Relaxed structures from a DFT study of C on Te's site in As2Te3 (C2/m)

They can include metastable forms and reference structures, such as a clean host or a free molecule. Learned potentials proposed many of the starting structures, and made any amorphous part.

A periodic cell (As20CTe29, charge -2), relaxed in r2SCAN+rVV10:
50
Lattice="-0.8559 0 9.9521 7.3066 -10.0542 0.0239 7.3066 10.0542 0.0239" pbc="T T T"
Te 5.489 -2.059 0.328
Te 5.487 2.065 0.325
Te 5.398 -6.044 0.354
Te 12.63 0.002 0.434
Te 5.396 6.045 0.35
As 2.863 -1.564 1.091
As 2.862 1.561 1.091
As 10.102 0 1.328
As 10.237 -4.081 1.512
As 10.236 4.083 1.509
Te 7.354 0 2.734
Te 7.51 -8.079 2.802
Te 7.512 -4.13 2.771
Te 7.508 4.131 2.766
Te 7.51 8.076 2.797
Te 3.802 -3.986 3.352
Te 10.88 -2 3.386
Te 10.881 2.004 3.384
Te 3.805 3.989 3.355
Te 3.733 -0.001 3.532
As 8.408 -2.031 4.203
As 8.408 2.028 4.198
As 8.626 6.138 4.25
As 8.629 -6.142 4.254
As 1.226 -0.004 4.292
As 5.142 5.978 5.648
As 5.151 -5.979 5.653
As 5.177 -1.951 5.771
As 12.657 0 5.841
As 5.176 1.961 5.769
Te 10.139 0.001 6.547
Te 2.694 -2.033 6.646
Te 2.69 2.035 6.642
Te 10.026 -4.001 6.65
Te 10.033 4.004 6.653
Te 6.227 -4.029 7.171
Te 6.236 0.004 7.241
Te 6.225 4.035 7.166
Te 6.292 -8.015 7.26
Te 6.289 8.014 7.257
As 3.553 -3.988 8.567
As 10.87 -2.051 8.573
As 10.87 2.053 8.573
As 3.545 3.988 8.565
As 3.357 -0.001 8.755
Te 8.358 -6.137 9.645
Te 8.362 -2.059 9.616
Te 8.364 2.059 9.614
Te 8.361 6.137 9.641
C 1.838 -0.001 9.931

A periodic cell (As20CTe29), relaxed in r2SCAN+rVV10:
50
Lattice="-0.8559 0 9.9521 7.3066 -10.0542 0.0239 7.3066 10.0542 0.0239" pbc="T T T"
C 2.418 -0.002 0.214
Te 5.362 -6.009 0.325
Te 5.365 6.013 0.318
Te 5.375 -1.958 0.44
Te 5.373 1.957 0.442
As 9.737 0.001 0.992
As 2.777 -1.687 1.371
As 2.775 1.686 1.369
As 10.226 -4.144 1.622
As 10.219 4.148 1.625
Te 7.416 -8.076 2.532
Te 7.416 8.079 2.532
Te 7.796 0 2.761
Te 7.595 -4.072 2.926
Te 7.585 4.074 2.921
Te 11.155 -2.072 3.313
Te 11.154 2.076 3.312
Te 3.698 -3.942 3.406
Te 3.703 3.944 3.4
Te 3.413 0.003 3.667
As 0.846 0.002 4.135
As 8.507 -6.157 4.271
As 8.502 6.156 4.271
As 8.824 -2.026 4.445
As 8.82 2.023 4.439
As 5.027 -5.939 5.431
As 5.032 5.936 5.432
As 12.483 0.001 5.732
As 5.242 -1.91 5.918
As 5.24 1.911 5.921
Te 9.96 0 6.414
Te 9.944 -4.036 6.618
Te 9.943 4.036 6.628
Te 2.693 -2.013 6.688
Te 2.691 2.012 6.689
Te 6.144 -7.97 7.12
Te 6.177 -4.057 7.116
Te 6.174 4.056 7.122
Te 6.145 7.973 7.122
Te 6.25 0 7.48
As 10.802 -2.304 8.52
As 10.801 2.304 8.528
As 3.498 -3.795 8.671
As 3.494 3.792 8.672
As 3.168 -0.004 8.866
Te 8.159 -2.183 9.597
Te -0.515 0.001 9.555
Te 8.156 2.187 9.601
Te 8.275 -6.257 9.714
Te 8.279 6.252 9.718

A periodic cell (As20CTe29, charge +2), relaxed in r2SCAN+rVV10:
50
Lattice="-0.8559 0 9.9521 7.3066 -10.0542 0.0239 7.3066 10.0542 0.0239" pbc="T T T"
Te 5.398 -5.979 0.246
Te 5.341 6.035 0.249
Te 5.453 -1.91 0.487
Te 5.463 1.975 0.51
As 9.808 -0.012 0.948
C 1.299 -0.139 1.025
As 10.187 3.923 1.411
As 10.142 -4.052 1.475
As 2.304 -1.823 1.56
As 2.249 1.498 1.657
Te 7.737 -0.006 2.589
Te 7.622 -3.97 2.83
Te 7.624 4.001 2.787
Te 11.1 2.01 3.15
Te 7.491 -7.995 3.159
Te 11.129 -1.974 3.165
Te 7.591 7.928 3.201
Te 3.719 4 3.334
Te 3.837 -4.034 3.393
Te 3.753 0.016 3.445
As 8.734 1.983 4.223
As 8.81 -2.014 4.303
As 8.604 -5.934 4.384
As 8.697 5.844 4.4
As 1.729 -0.05 5.098
As 5.014 5.99 5.324
As 4.994 -5.853 5.381
As 12.612 -0.022 5.646
As 5.059 -2.05 5.661
As 5.034 2.123 5.667
Te 10.111 0.045 6.413
Te 9.929 -3.905 6.533
Te 2.61 -2.019 6.646
Te 2.57 2.083 6.634
Te 9.944 3.933 6.624
Te 6.158 -4.024 6.991
Te 6.109 4.125 6.958
Te 6.168 7.954 7.039
Te 6.205 -8.009 7.09
Te 6.293 0.046 7.093
As 10.793 -2.173 8.346
As 10.906 2.135 8.328
As 4.137 0.046 8.668
As 3.558 -3.843 8.899
As 3.51 3.864 8.921
Te 8.165 -2.129 9.448
Te 8.246 2.176 9.438
Te 8.278 -6.063 9.714
Te 8.253 6.208 9.67
Te 13.46 0.046 9.813

A periodic cell (As20CTe29, charge +4), relaxed in r2SCAN+rVV10:
50
Lattice="-0.8559 0 9.9521 7.3066 -10.0542 0.0239 7.3066 10.0542 0.0239" pbc="T T T"
Te 5.155 -2.023 0.37
Te 5.409 6.203 0.378
Te 5.325 -6.148 0.496
Te 12.61 0.035 0.462
Te 5.615 2.217 0.505
As 10.118 -3.807 1.303
As 2.629 -2.369 1.315
As 2.968 2.299 1.366
As 10.069 0.018 1.528
As 10.063 3.841 1.477
Te 7.435 -8.07 2.741
Te 7.395 -4.056 2.738
Te 7.316 4 2.746
Te 7.367 -0.046 2.8
Te 7.299 8.106 2.885
Te 3.451 -3.914 3.308
Te 3.642 3.954 3.371
Te 10.851 -2.08 3.452
Te 3.751 -0.119 3.534
Te 10.788 2.04 3.501
As 8.334 -6.068 4.235
As 8.365 -2.089 4.269
As 1.159 0.054 4.287
As 8.284 2.009 4.289
As 8.244 6.044 4.27
As 4.679 1.831 5.019
As 12.668 0.067 5.846
As 5.392 6.181 5.81
As 5.381 -6.005 5.889
As 5.264 -2.146 5.899
Te 10.161 -4.007 6.649
Te 10.151 0.026 6.583
Te 10.136 4.105 6.594
Te 2.602 1.957 6.669
Te 6.314 0.007 6.833
Te 2.807 -1.907 7.029
Te 6.226 4.08 7.106
Te 6.282 -8.042 7.404
Te 6.277 8.194 7.41
Te 6.28 -4.086 7.522
As 4.15 0.679 8.39
As 3.814 4.333 8.493
As 3.559 -4.272 8.642
As 10.899 -1.857 8.563
As 10.885 1.939 8.659
C 3.31 -0.934 8.793
Te 8.417 -5.994 9.637
Te 8.297 -1.921 9.629
Te 8.233 5.843 9.587
Te 8.3 1.943 9.652

A periodic cell (As20CTe29, charge +1, atomic moments summing to 0.6 μB), relaxed in r2SCAN+rVV10:
50
Lattice="-0.8559 0 9.9521 7.3066 -10.0542 0.0239 7.3066 10.0542 0.0239" pbc="T T T"
C 2.425 -0.002 0.138
Te 5.339 -6.006 0.329
Te 5.339 6.009 0.321
Te 5.36 -1.957 0.424
Te 5.36 1.959 0.427
As 9.773 0.005 1.041
As 2.767 -1.661 1.311
As 2.766 1.663 1.307
As 10.225 -4.139 1.643
As 10.223 4.144 1.648
Te 7.403 -8.102 2.536
Te 7.401 8.096 2.54
Te 7.807 0 2.776
Te 7.587 -4.057 2.941
Te 7.586 4.056 2.937
Te 11.142 -2.059 3.314
Te 11.141 2.061 3.314
Te 3.696 -3.955 3.44
Te 3.703 3.953 3.427
Te 3.443 0.004 3.586
As 0.876 -0.001 4.139
As 8.487 -6.172 4.244
As 8.48 6.166 4.253
As 8.818 -2.027 4.45
As 8.816 2.022 4.451
As 5.049 -5.936 5.485
As 5.045 5.938 5.482
As 12.486 0.002 5.768
As 5.237 -1.915 5.906
As 5.238 1.915 5.907
Te 9.959 0 6.455
Te 9.936 -4.043 6.63
Te 9.939 4.04 6.638
Te 2.693 -2.006 6.676
Te 2.694 2.006 6.673
Te 6.183 -7.973 7.139
Te 6.175 -4.055 7.134
Te 6.17 4.055 7.135
Te 6.185 7.975 7.135
Te 6.237 -0.001 7.465
As 10.742 -2.294 8.53
As 10.747 2.296 8.54
As 3.504 -3.816 8.663
As 3.502 3.815 8.663
As 3.207 -0.003 8.79
Te -0.498 -0.003 9.497
Te 8.17 -2.179 9.625
Te 8.173 2.192 9.63
Te 8.288 -6.228 9.709
Te 8.293 6.228 9.712

A periodic cell (As20CTe29, charge +3, atomic moments summing to 0.6 μB), relaxed in r2SCAN+rVV10:
50
Lattice="-0.8559 0 9.9521 7.3066 -10.0542 0.0239 7.3066 10.0542 0.0239" pbc="T T T"
C 2.488 0.171 0.017
Te 5.328 -6.106 0.303
Te 5.334 6.062 0.32
Te 5.347 2.069 0.412
Te 5.33 -1.97 0.477
As 9.788 -0.059 1.117
As 2.799 -1.482 1.214
As 2.76 1.827 1.251
As 10.245 -4.103 1.626
As 10.228 3.973 1.621
Te 7.413 -8.12 2.658
Te 7.73 -0.024 2.763
Te 7.452 8.002 2.836
Te 7.524 -4.087 2.922
Te 7.591 4.049 2.985
Te 11.071 -2.074 3.306
Te 11.088 1.965 3.306
Te 3.694 3.937 3.419
Te 3.903 -4.033 3.518
Te 3.553 -0.02 3.486
As 1.034 0.011 4.248
As 8.454 -6.171 4.262
As 8.71 -2.066 4.396
As 8.752 2.013 4.443
As 8.584 6.097 4.359
As 4.875 -5.64 5.403
As 4.944 5.868 5.416
As 12.584 -0.118 5.795
As 5.159 -1.806 5.917
As 5.316 1.92 5.863
Te 10.05 -0.032 6.468
Te 9.848 -4.072 6.606
Te 9.824 4.083 6.629
Te 2.627 -1.969 6.743
Te 2.764 1.997 6.652
Te 6.112 -3.961 7.098
Te 6.126 4.097 7.122
Te 6.145 7.8 7.079
Te 6.449 -8.278 7.331
Te 6.274 0.045 7.466
As 10.672 -2.268 8.424
As 10.698 2.283 8.472
As 3.503 3.916 8.646
As 3.442 -3.792 8.733
As 3.27 0.13 8.714
Te -0.415 -0.051 9.402
Te 8.138 -2.19 9.594
Te 8.21 2.181 9.644
Te 8.251 -6.198 9.671
Te 8.258 6.204 9.769

A periodic cell (As20CTe29, charge -2), relaxed in r2SCAN+rVV10:
50
Lattice="-0.8559 0 9.9521 7.3066 -10.0542 0.0239 7.3066 10.0542 0.0239" pbc="T T T"
Te 5.34 -5.944 0.37
Te 5.325 -1.912 0.449
Te 12.791 0 0.353
Te 5.325 1.913 0.449
Te 5.339 5.947 0.372
As 10.102 4.11 1.35
As 10.102 -4.113 1.354
As 10.324 -0.001 1.496
As 2.865 -1.613 1.707
As 2.863 1.613 1.707
Te 7.443 -3.959 2.709
Te 7.563 -0.001 2.742
Te 7.45 3.96 2.711
Te 7.376 -8.027 2.817
C 3.043 -0.001 2.834
Te 7.375 8.026 2.818
Te 3.585 -3.931 3.423
Te 11.022 -2.049 3.416
Te 11.025 2.048 3.414
Te 3.584 3.927 3.421
As 1.645 -0.003 4.067
As 8.374 -6.018 4.186
As 8.546 -2.012 4.223
As 8.551 2.01 4.226
As 8.376 6.019 4.19
As 12.547 0.001 5.719
As 5.374 -5.932 5.795
As 5.332 -1.996 5.782
As 5.336 1.996 5.781
As 5.375 5.93 5.797
Te 2.826 -1.986 6.528
Te 2.83 1.989 6.53
Te 10.192 -4.071 6.597
Te 10.191 4.069 6.594
Te 10.112 -0.001 6.67
Te 6.338 -8.047 7.166
Te 6.337 8.046 7.165
Te 6.399 -3.961 7.323
Te 6.29 -0.001 7.31
Te 6.403 3.957 7.325
As 3.494 -0.001 8.545
As 10.928 -2.068 8.568
As 10.927 2.065 8.566
As 3.529 -3.926 8.662
As 3.53 3.922 8.662
Te 0.974 -0.002 9.499
Te 8.301 -6.058 9.61
Te 8.299 6.051 9.61
Te 8.432 -1.997 9.659
Te 8.431 1.992 9.656

A periodic cell (As20CTe29), relaxed in r2SCAN+rVV10:
50
Lattice="-0.8559 0 9.9521 7.3066 -10.0542 0.0239 7.3066 10.0542 0.0239" pbc="T T T"
Te 5.449 -1.97 0.242
Te 5.603 1.945 0.329
Te 5.45 -6.1 0.412
Te 12.76 -0.035 0.412
Te 5.557 6.075 0.411
As 10.248 -3.986 1.348
As 2.72 -2.148 1.331
As 10.23 -0.087 1.448
As 3.092 2.14 1.39
As 10.219 3.996 1.426
Te 7.502 -4.032 2.609
Te 7.495 -0.088 2.684
Te 7.474 3.921 2.711
Te 7.605 7.986 2.822
Te 7.744 -8.133 2.915
Te 3.688 -4.098 3.413
Te 10.966 -2.077 3.421
Te 10.922 1.932 3.416
Te 3.782 4.088 3.355
As 8.566 -5.981 4.201
As 8.456 -2.084 4.183
As 8.449 1.934 4.217
As 8.454 5.926 4.216
As 1.53 0.257 4.756
C 3.482 0.301 4.778
As 4.547 -1.3 5.055
As 5.163 -5.837 5.502
As 4.324 1.766 5.544
As 12.593 -0.101 5.679
As 5.55 6.043 5.858
Te 10.337 -4.114 6.619
Te 10.143 -0.058 6.613
Te 6.151 0.193 6.63
Te 10.077 4.028 6.642
Te 2.647 -2.143 6.696
Te 1.568 2.054 6.825
Te 6.266 -4.028 7.027
Te 6.092 -7.986 7.082
Te 6.493 4.028 7.271
Te 6.337 8.13 7.323
As 3.857 -4.064 8.458
As 10.957 -1.971 8.522
As 3.519 -0.182 8.551
As 10.837 2.013 8.665
As 4.081 4.107 8.656
Te 8.564 -6.102 9.645
Te 8.412 -2.03 9.559
Te 8.409 5.994 9.615
Te 1.088 -0.057 9.707
Te 8.356 1.941 9.655

A periodic cell (As20CTe29, charge -1, atomic moments summing to 0.6 μB), relaxed in r2SCAN+rVV10:
50
Lattice="-0.8559 0 9.9521 7.3066 -10.0542 0.0239 7.3066 10.0542 0.0239" pbc="T T T"
Te 5.539 -2.02 0.255
Te 5.543 2.027 0.253
Te 5.436 6.085 0.444
Te 5.442 -6.085 0.455
Te 12.693 0.001 0.499
As 2.998 -2.107 1.281
As 3 2.11 1.275
As 10.21 -3.994 1.404
As 10.127 0.001 1.447
As 10.209 3.993 1.404
Te 7.42 -4.079 2.728
Te 7.36 0.001 2.68
Te 7.414 4.08 2.713
Te 7.734 -8.17 2.942
Te 7.728 8.169 2.939
Te 3.724 -4.106 3.41
Te 3.731 4.107 3.403
Te 10.804 -1.99 3.466
Te 10.799 1.994 3.471
As 8.328 -2.025 4.201
As 8.319 2.03 4.194
As 8.559 -6.01 4.267
C 3.518 -0.01 4.347
As 8.548 6.008 4.259
As 1.613 -0.002 4.509
As 4.517 -1.556 5.066
As 4.516 1.537 5.063
As 5.374 -6.113 5.777
As 5.362 6.113 5.763
As 12.584 0.002 5.855
Te 10.188 -3.976 6.666
Te 6.054 -0.002 6.739
Te 10.116 0.007 6.688
Te 2.555 2.119 6.749
Te 10.199 3.98 6.668
Te 2.558 -2.126 6.756
Te 6.283 -4.052 7.123
Te 6.277 4.058 7.116
Te 6.261 -8.091 7.358
Te 6.248 8.084 7.351
As 3.839 -4.032 8.406
As 3.838 4.032 8.401
As 3.675 0 8.467
As 10.938 -1.999 8.668
As 10.945 2.008 8.672
Te 8.357 -2.006 9.625
Te 8.36 2.014 9.626
Te 8.411 -6.062 9.658
Te 1.143 -0.002 9.678
Te 8.414 6.063 9.659

A periodic cell (As20CTe29, charge -2), relaxed in r2SCAN+rVV10:
50
Lattice="-0.8559 0 9.9521 7.3066 -10.0542 0.0239 7.3066 10.0542 0.0239" pbc="T T T"
Te 5.433 -2 0.305
Te 5.431 1.996 0.306
Te 5.416 -6.015 0.381
Te 5.417 6.012 0.379
Te 12.707 -0.002 0.463
As 2.838 1.91 1.249
As 2.842 -1.918 1.254
As 10.137 -0.001 1.371
As 10.23 -4.075 1.472
As 10.227 4.076 1.473
Te 7.376 0 2.578
Te 7.433 8.007 2.748
Te 7.438 -8.008 2.753
Te 7.46 -4.093 2.793
Te 7.456 4.089 2.795
Te 3.719 -4.038 3.388
Te 10.872 -1.986 3.449
Te 3.607 -0.001 3.358
Te 3.714 4.033 3.388
Te 10.872 1.984 3.451
As 8.384 -1.976 4.156
As 1.129 -0.005 4.161
As 8.385 1.973 4.159
As 8.551 -6.078 4.266
As 8.554 6.075 4.258
As 5.349 -5.928 5.824
As 12.645 -0.002 5.846
As 5.342 5.925 5.815
As 5.386 -1.517 5.99
As 5.382 1.516 5.985
Te 2.812 -2.049 6.535
Te 2.809 2.044 6.535
Te 10.173 -4.008 6.642
Te 10.177 4.006 6.639
Te 10.186 -0.001 6.671
C 5.476 0.001 7.152
Te 6.306 -8.008 7.301
Te 6.315 -3.921 7.309
Te 6.308 3.918 7.302
Te 6.305 8.002 7.298
As 3.921 0.001 8.393
As 3.602 -3.971 8.491
As 3.596 3.967 8.493
As 10.918 -2.027 8.628
As 10.917 2.026 8.629
Te 8.368 -6.05 9.603
Te 8.35 -2.009 9.605
Te 0.987 -0.005 9.589
Te 8.348 2.007 9.605
Te 8.372 6.047 9.6

A periodic cell (As20CTe29), relaxed in r2SCAN+rVV10:
50
Lattice="-0.8559 0 9.9521 7.3066 -10.0542 0.0239 7.3066 10.0542 0.0239" pbc="T T T"
Te 5.685 -2.234 0.237
Te 5.305 -6.128 0.413
Te 5.386 6.088 0.377
Te 12.707 0.026 0.476
Te 5.705 2.159 0.486
As 3.021 -1.97 1.105
As 9.961 -3.87 1.328
As 10.11 0.087 1.427
As 3.127 1.898 1.416
As 10.029 4.063 1.545
Te 7.437 -4.03 2.624
Te 7.395 -0.036 2.553
Te 7.354 4.047 2.743
Te 7.66 -8.104 2.778
Te 7.528 8.087 2.785
Te 3.722 -4.044 3.275
Te 3.842 -0.107 3.263
Te 10.805 -2.013 3.454
Te 10.764 2.016 3.452
Te 3.881 4.006 3.476
As 8.28 -2.004 4.134
As 8.212 1.973 4.142
As 1.381 -0.058 4.223
As 8.646 -6.278 4.444
As 8.676 6.342 4.425
As 4.84 2.373 5.359
As 5.363 -6.026 5.734
As 5.21 6.172 5.709
As 12.706 0.018 5.778
Te 2.374 2.168 6.348
Te 2.603 -2.226 6.357
As 5.228 -1.734 6.632
Te 10.231 -0.018 6.569
Te 10.17 3.932 6.585
Te 10.072 -3.956 6.688
Te 6.181 4.054 6.965
Te 6.336 -8.025 7.274
Te 6.344 8.084 7.271
Te 6.316 -4.134 7.371
As 4.215 0.592 8.303
C 4.955 -1.095 8.421
As 3.537 -4.324 8.581
As 10.987 -1.905 8.62
As 10.854 1.943 8.578
As 3.556 4.305 8.582
Te 1.669 0.077 9.299
Te 8.305 1.901 9.498
Te 8.387 -1.929 9.559
Te 8.337 5.961 9.573
Te 8.374 -6.034 9.664

A periodic cell (As20CTe29, charge +2), relaxed in r2SCAN+rVV10:
50
Lattice="-0.8559 0 9.9521 7.3066 -10.0542 0.0239 7.3066 10.0542 0.0239" pbc="T T T"
Te 5.548 -2.186 0.168
Te 5.471 6.091 0.305
Te 5.227 -6.058 0.36
Te 12.701 0.052 0.411
Te 5.886 2.274 0.766
As 2.935 -1.934 1.146
As 10.205 -3.929 1.257
As 10.09 0.066 1.361
As 3.171 2.007 1.523
As 10.032 4.043 1.527
Te 7.704 -7.997 2.634
Te 7.478 -0.195 2.676
Te 7.299 3.867 2.799
Te 7.48 8.125 2.754
Te 7.621 -4.162 2.868
Te 3.704 -4.07 3.252
Te 3.78 -0.127 3.263
Te 10.852 1.989 3.372
Te 11.072 -2.07 3.489
Te 3.834 4.007 3.509
As 1.301 0.005 4.15
As 8.358 1.837 4.187
As 8.587 -2.078 4.278
As 8.542 -6.152 4.37
As 8.663 6.358 4.386
As 5.192 2.497 5.296
As 5.164 6.312 5.593
As 5.239 -6.011 5.707
As 12.587 0.11 5.69
Te 2.452 -2.233 6.298
As 5.091 -1.723 6.563
Te 10.129 0.004 6.592
Te 2.958 1.808 6.554
Te 10.047 3.917 6.565
Te 10.062 -4.046 6.667
Te 6.308 4.192 6.955
Te 6.249 -7.994 7.22
Te 6.25 8.184 7.18
Te 6.189 -4.094 7.315
C 4.649 -1.134 8.312
As 3.344 -4.315 8.495
As 3.68 4.268 8.485
As 10.977 -1.842 8.591
As 10.849 1.976 8.557
As 3.99 0.573 8.651
Te 1.446 0.122 9.46
Te 8.277 1.83 9.524
Te 8.495 -6.022 9.621
Te 8.383 -2.015 9.603
Te 8.222 5.961 9.593

A periodic cell (As20CTe29, charge +4), relaxed in r2SCAN+rVV10:
50
Lattice="-0.8559 0 9.9521 7.3066 -10.0542 0.0239 7.3066 10.0542 0.0239" pbc="T T T"
Te 5.476 -2.08 0.34
Te 5.295 1.966 0.278
Te 5.296 5.985 0.326
Te 5.438 -6.161 0.35
Te 12.726 -0.2 0.404
As 10.199 3.751 1.35
As 10.098 -3.851 1.367
As 2.684 1.869 1.399
As 10.163 -0.07 1.517
As 3.05 -2.083 1.587
Te 7.488 -0.035 2.706
Te 7.582 -8.158 2.849
Te 7.605 4.023 2.833
Te 7.492 -4.078 2.871
Te 7.652 7.87 2.901
Te 3.788 4 3.284
Te 10.934 -2.013 3.362
Te 3.735 -0.056 3.42
Te 10.963 1.889 3.423
Te 3.904 -4.166 3.493
As 8.462 -2.064 4.315
As 1.252 -0.082 4.343
As 8.454 1.941 4.256
As 8.623 -6.001 4.421
As 8.654 5.985 4.456
As 4.89 -2.467 5.336
As 4.952 2.719 5.359
As 4.853 5.996 5.583
As 5.528 -6.32 5.844
As 12.835 -0.153 5.852
C 5.473 4.344 6.315
Te 9.568 -4.135 6.463
Te 10.33 -0.056 6.54
Te 2.653 2.007 6.491
Te 2.631 -2.219 6.584
Te 10.296 3.847 6.593
Te 6.217 -4.11 7.108
Te 6.226 7.706 7.203
Te 6.454 -8.243 7.477
Te 6.913 4.032 7.717
As 3.584 -4.201 8.532
As 10.902 -1.986 8.595
As 11.022 1.839 8.616
As 3.581 -0.104 8.652
As 3.379 3.9 8.652
Te 8.322 -1.987 9.576
Te 8.406 1.841 9.592
Te 8.242 -6.133 9.71
Te 1.121 -0.229 9.662
Te 8.362 5.976 9.712

A periodic cell (As20CTe29, charge -1, atomic moments summing to 0.6 μB), relaxed in r2SCAN+rVV10:
50
Lattice="-0.8559 0 9.9521 7.3066 -10.0542 0.0239 7.3066 10.0542 0.0239" pbc="T T T"
Te 5.697 -2.117 0.112
Te 5.328 -6.091 0.374
Te 5.377 6.094 0.412
Te 12.701 0.026 0.482
Te 5.728 2.212 0.51
As 3.009 -1.914 1.052
As 10.088 0.062 1.386
As 3.11 1.935 1.394
As 9.987 -3.942 1.483
As 10.072 4.073 1.539
Te 7.399 -3.975 2.632
Te 7.374 0.004 2.552
Te 7.37 4.073 2.743
Te 7.653 -8.118 2.775
Te 7.551 8.048 2.781
Te 3.831 -0.086 3.233
Te 3.772 -4.065 3.293
Te 10.775 2.005 3.422
Te 10.772 -1.992 3.478
Te 3.844 3.976 3.468
As 8.245 -1.961 4.145
As 8.232 2 4.143
As 1.382 -0.079 4.195
As 8.677 -6.313 4.436
As 8.715 6.302 4.419
As 4.89 2.135 5.649
As 5.306 -6.061 5.692
As 5.234 6.098 5.719
As 12.74 -0.023 5.828
Te 2.605 -2.17 6.36
Te 2.35 2.148 6.375
As 5.232 -1.674 6.493
Te 10.256 -0.023 6.552
Te 10.132 3.91 6.594
Te 10.098 -3.969 6.699
Te 6.171 4.006 7.061
Te 6.301 -8.023 7.292
Te 6.294 -4.126 7.251
Te 6.374 8.012 7.292
As 4.27 0.705 8.217
C 4.976 -0.997 8.265
As 3.545 -4.287 8.532
As 10.841 1.941 8.586
As 3.542 4.302 8.635
As 10.97 -1.931 8.659
Te 1.559 0.081 9.368
Te 8.288 1.899 9.493
Te 8.41 -1.997 9.596
Te 8.354 5.985 9.552
Te 8.345 -6.007 9.68

A periodic cell (As20CTe29, charge +1, atomic moments summing to 0.6 μB), relaxed in r2SCAN+rVV10:
50
Lattice="-0.8559 0 9.9521 7.3066 -10.0542 0.0239 7.3066 10.0542 0.0239" pbc="T T T"
Te 5.663 -2.286 0.266
Te 5.293 -6.123 0.413
Te 5.403 6.095 0.358
Te 12.724 0.031 0.478
Te 5.716 2.158 0.487
As 3.011 -1.976 1.2
As 9.989 -3.868 1.309
As 10.112 0.067 1.421
As 3.13 1.96 1.433
As 10.022 4.042 1.549
Te 7.383 -0.067 2.483
Te 7.46 -4.048 2.595
Te 7.364 4.042 2.749
Te 7.608 8.089 2.748
Te 7.706 -8.073 2.772
Te 3.747 -4.054 3.277
Te 3.855 -0.113 3.257
Te 10.79 -2.015 3.47
Te 10.735 2.003 3.453
Te 3.905 4.038 3.472
As 8.267 -2.019 4.101
As 8.191 1.942 4.114
As 1.397 -0.035 4.226
As 8.715 6.338 4.441
As 8.675 -6.238 4.453
As 4.869 2.402 5.324
As 5.327 -6.017 5.719
As 12.737 0.027 5.74
As 5.231 6.205 5.691
Te 2.396 2.164 6.334
Te 2.561 -2.17 6.419
Te 10.252 -0.007 6.553
Te 10.126 3.904 6.587
Te 10.085 -3.924 6.681
As 5.239 -1.747 6.688
Te 6.194 4.074 6.935
Te 6.343 -8.007 7.229
Te 6.371 8.099 7.255
Te 6.301 -4.156 7.37
As 4.102 0.586 8.381
C 4.801 -1.159 8.465
As 3.454 -4.377 8.572
As 11.018 -1.884 8.614
As 10.863 1.907 8.597
As 3.58 4.313 8.557
Te 1.636 0.094 9.36
Te 8.429 -1.936 9.537
Te 8.314 1.883 9.506
Te 8.287 5.946 9.6
Te 8.392 -6.019 9.657

A periodic cell (As20CTe29, charge +3, atomic moments summing to 0.6 μB), relaxed in r2SCAN+rVV10:
50
Lattice="-0.8559 0 9.9521 7.3066 -10.0542 0.0239 7.3066 10.0542 0.0239" pbc="T T T"
Te 5.494 -2.056 0.334
Te 5.267 2.004 0.266
Te 5.294 5.951 0.328
Te 5.459 -6.154 0.371
Te 12.763 -0.199 0.423
As 10.106 -3.85 1.339
As 2.7 1.878 1.416
As 10.214 3.775 1.37
As 10.186 -0.066 1.519
As 3.05 -2.109 1.552
Te 7.505 -0.019 2.695
Te 7.618 4.021 2.835
Te 7.579 -8.178 2.868
Te 7.485 -4.072 2.868
Te 7.674 7.873 2.906
Te 3.707 4.01 3.269
Te 10.951 -2.026 3.366
Te 3.781 -0.04 3.401
Te 10.981 1.887 3.449
Te 3.914 -4.166 3.503
As 8.48 -2.072 4.314
As 1.31 -0.088 4.347
As 8.467 1.937 4.256
As 8.573 -6.009 4.425
As 8.664 5.984 4.465
As 4.871 -2.454 5.341
As 4.892 2.716 5.335
As 4.831 6.016 5.562
As 5.51 -6.315 5.855
As 12.844 -0.173 5.87
C 5.417 4.343 6.269
Te 9.544 -4.088 6.47
Te 2.585 2.01 6.503
Te 2.609 -2.219 6.583
Te 10.342 -0.067 6.567
Te 10.286 3.843 6.632
Te 6.225 -4.099 7.098
Te 6.233 7.669 7.209
Te 6.47 -8.246 7.471
Te 6.85 3.92 7.643
As 3.592 -4.196 8.561
As 10.933 -1.988 8.613
As 11.044 1.839 8.639
As 3.335 3.901 8.601
As 3.586 -0.074 8.652
Te 8.335 -1.967 9.562
Te 8.441 1.859 9.613
Te 8.226 -6.12 9.694
Te 1.124 -0.229 9.652
Te 8.4 5.949 9.739

A periodic cell (As20CTe29, charge +2), relaxed in r2SCAN+rVV10:
50
Lattice="-0.8559 0 9.9521 7.3066 -10.0542 0.0239 7.3066 10.0542 0.0239" pbc="T T T"
Te 5.505 -2.028 0.319
Te 5.244 2.053 0.254
Te 5.285 5.932 0.33
Te 5.473 -6.135 0.383
Te 12.785 -0.189 0.45
As 10.097 -3.867 1.314
As 10.217 3.789 1.377
As 3.034 -2.145 1.498
As 10.201 -0.072 1.542
As 2.727 1.905 1.453
Te 7.508 0 2.667
Te 7.623 4.013 2.828
Te 7.587 -8.182 2.895
Te 7.471 -4.076 2.875
Te 7.685 7.88 2.908
Te 3.651 4.032 3.255
Te 10.96 -2.041 3.38
Te 3.82 -0.025 3.369
Te 3.912 -4.169 3.501
Te 10.996 1.895 3.466
As 8.479 1.93 4.247
As 8.483 -2.087 4.306
As 1.369 -0.107 4.345
As 8.544 -6.029 4.438
As 8.667 5.987 4.472
As 4.868 -2.439 5.323
As 4.87 2.731 5.337
As 4.843 6.041 5.593
As 5.486 -6.315 5.863
As 12.856 -0.183 5.894
C 5.391 4.351 6.264
Te 9.542 -4.026 6.48
Te 2.547 2.02 6.506
Te 2.597 -2.209 6.561
Te 10.361 -0.074 6.589
Te 10.265 3.842 6.655
Te 6.221 -4.087 7.071
Te 6.255 7.666 7.246
Te 6.481 -8.24 7.473
Te 6.797 3.686 7.577
As 3.281 3.897 8.532
As 3.586 -4.196 8.567
As 10.959 -2.002 8.64
As 3.589 -0.036 8.671
As 11.067 1.841 8.658
Te 8.352 -1.946 9.555
Te 8.477 1.851 9.625
Te 8.207 -6.095 9.681
Te 1.121 -0.215 9.652
Te 8.412 5.923 9.733
